Relaxed structures: Ge7S2SeTe4

One point defect at a time was put into Ge7S2SeTe4: Ge vacancy (site 3 of 7); Ge vacancy (site 6 of 7); Te vacancy (site 4 of 4). The perfect cell has 42 atoms. Its lattice was held, and the atoms relaxed.

Ge7S2SeTe4 (Cm), relaxed in PBE (GPAW):
{"group": "Cm", "cell": {"a": 7.507, "b": 4.084, "c": 23.411, "beta": 98.29}, "sites": [["Ge", "2a", 0.0194, 0, 0.0081], ["Ge", "2a", 0.0936, 0.5, 0.7291], ["Ge", "2a", 0.1456, 0, 0.4236], ["Ge", "2a", 0.222, 0.5, 0.1344], ["Ge", "2a", 0.2962, 0, 0.8543], ["Ge", "2a", 0.3661, 0.5, 0.576], ["Ge", "2a", 0.4279, 0, 0.2709], ["S", "2a", 0.3079, 0, 0.0761], ["S", "2a", 0.3837, 0.5, 0.7964], ["Se", "2a", 0.0243, 0, 0.2073], ["Te", "2a", 0.1151, 0.5, 0.9345], ["Te", "2a", 0.1894, 0, 0.6556], ["Te", "2a", 0.2498, 0.5, 0.3511], ["Te", "2a", 0.4698, 0, 0.5034]]}

A neutral Ge vacancy (site 3 of 7) in Ge7S2SeTe4 (Cm), 42-atom cell, relaxed in PBE (GPAW):
41
Lattice="3.7533 -6.1256 0.0166 -3.7533 -6.1256 -0.0166 3.4759 0 -23.1515" pbc="T T T"
Te 2.319 -10.21 -21.633
Te 2.346 -6.126 -21.632
Te 2.319 -2.041 -21.633
Ge 0.618 -8.023 -19.714
Ge 4.566 -6.126 -19.68
Ge 0.618 -4.228 -19.714
S -0.454 -6.126 -18.5
S 3.653 -8.233 -18.383
S 3.653 -4.018 -18.383
Ge 1.78 -10.162 -16.87
Ge 1.78 -2.089 -16.87
Te 0.827 -8.165 -15.127
Te 4.593 -6.126 -15.139
Te 0.827 -4.086 -15.127
Ge 3.054 -8.269 -13.466
Ge 3.054 -3.982 -13.466
Ge -0.721 -6.126 -13.438
Te 2.043 -10.237 -11.658
Te 2.051 -6.126 -11.66
Te 2.043 -2.014 -11.658
Ge 0.474 -8.141 -9.874
Ge 0.474 -4.11 -9.874
Ge 4.165 -6.126 -9.831
Te -0.593 -6.126 -8.153
Te 3.158 -8.191 -8.124
Te 3.158 -4.06 -8.124
Ge 1.53 -10.194 -6.279
Ge 1.544 -6.126 -6.302
Ge 1.53 -2.057 -6.279
Se 0.573 -8.144 -4.811
Se 4.321 -6.126 -4.794
Se 0.573 -4.108 -4.811
Ge 2.559 -8.143 -3.084
Ge -1.192 -6.126 -3.111
Ge 2.559 -4.108 -3.084
S -2.053 -8.185 -1.784
S 1.678 -6.126 -1.752
S -2.053 -4.066 -1.784
Ge -0.165 -8.154 -0.153
Ge -0.165 -4.097 -0.153
Ge 3.622 -6.126 -0.113

A neutral Ge vacancy (site 6 of 7) in Ge7S2SeTe4 (Cm), 42-atom cell, relaxed in PBE (GPAW):
41
Lattice="3.7533 -6.1256 0.0166 -3.7533 -6.1256 -0.0166 3.4759 0 -23.1515" pbc="T T T"
Te 2.403 -6.126 -21.647
Te 2.375 -10.179 -21.543
Te 2.375 -2.073 -21.543
Ge 4.581 -6.126 -19.869
Ge 0.738 -8.176 -19.748
Ge 0.738 -4.075 -19.748
S 3.633 -8.224 -18.419
S -0.144 -6.126 -18.374
S 3.633 -4.028 -18.419
Ge 1.815 -10.202 -16.897
Ge 1.803 -6.126 -16.867
Ge 1.815 -2.049 -16.897
Te 0.837 -8.166 -15.211
Te 4.609 -6.126 -15.197
Te 0.837 -4.085 -15.211
Ge 2.977 -8.133 -13.327
Ge -0.706 -6.126 -13.309
Ge 2.977 -4.118 -13.327
Te 1.944 -10.208 -11.701
Te 1.945 -6.126 -11.697
Te 1.944 -2.043 -11.701
Ge 0.324 -8.186 -9.772
Ge 0.324 -4.065 -9.772
Ge 4.246 -6.126 -9.698
Te -0.715 -6.126 -8.214
Te 3.049 -8.146 -8.135
Te 3.049 -4.105 -8.135
Ge 1.423 -10.292 -6.284
Ge 1.423 -1.959 -6.284
Se 0.516 -8.406 -4.756
Se 4.313 -6.126 -4.791
Se 0.516 -3.845 -4.756
Ge -1.055 -6.126 -3.257
Ge 2.655 -8.457 -3.205
Ge 2.655 -3.794 -3.205
S -1.88 -8 -1.814
S -1.88 -4.251 -1.814
S 1.401 -6.126 -1.477
Ge 0.053 -7.997 -0.258
Ge 0.053 -4.255 -0.258
Ge 3.425 -6.126 -0.106

A neutral Te vacancy (site 4 of 4) in Ge7S2SeTe4 (Cm), 42-atom cell, relaxed in PBE (GPAW):
41
Lattice="3.7533 -6.1256 0.0166 -3.7533 -6.1256 -0.0166 3.4759 0 -23.1515" pbc="T T T"
Te 2.361 -10.194 -21.616
Te 2.351 -6.126 -21.589
Te 2.361 -2.057 -21.616
Ge 0.735 -8.203 -19.81
Ge 4.495 -6.126 -19.792
Ge 0.735 -4.048 -19.81
S 3.624 -8.137 -18.394
S -0.084 -6.126 -18.404
S 3.624 -4.114 -18.394
Ge 1.842 -10.248 -16.896
Ge 1.865 -6.126 -16.937
Ge 1.842 -2.003 -16.896
Te 0.931 -8.192 -15.152
Te 0.931 -4.059 -15.152
Te 4.624 -6.126 -15.12
Ge 3.146 -8.339 -13.378
Ge 3.146 -3.913 -13.378
Ge -0.734 -6.126 -13.32
Te 2.07 -10.258 -11.592
Te 2.076 -6.126 -11.593
Te 2.07 -1.993 -11.592
Ge 0.596 -7.744 -9.811
Ge 0.596 -4.507 -9.811
Ge 4.169 -6.126 -9.724
Te 3.063 -8.172 -8.072
Te 3.063 -4.079 -8.072
Ge 1.284 -6.126 -7.255
Ge 1.416 -10.266 -6.103
Ge 1.416 -1.985 -6.103
Se 0.476 -8.298 -4.83
Se 0.476 -3.953 -4.83
Se 4.172 -6.126 -4.606
Ge 2.484 -8.232 -3.15
Ge 2.484 -4.019 -3.15
Ge -1.251 -6.126 -3.067
S -2.088 -8.101 -1.71
S 1.622 -6.126 -1.733
S -2.088 -4.15 -1.71
Ge -0.147 -8.133 -0.187
Ge 3.548 -6.126 -0.23
Ge -0.147 -4.118 -0.187
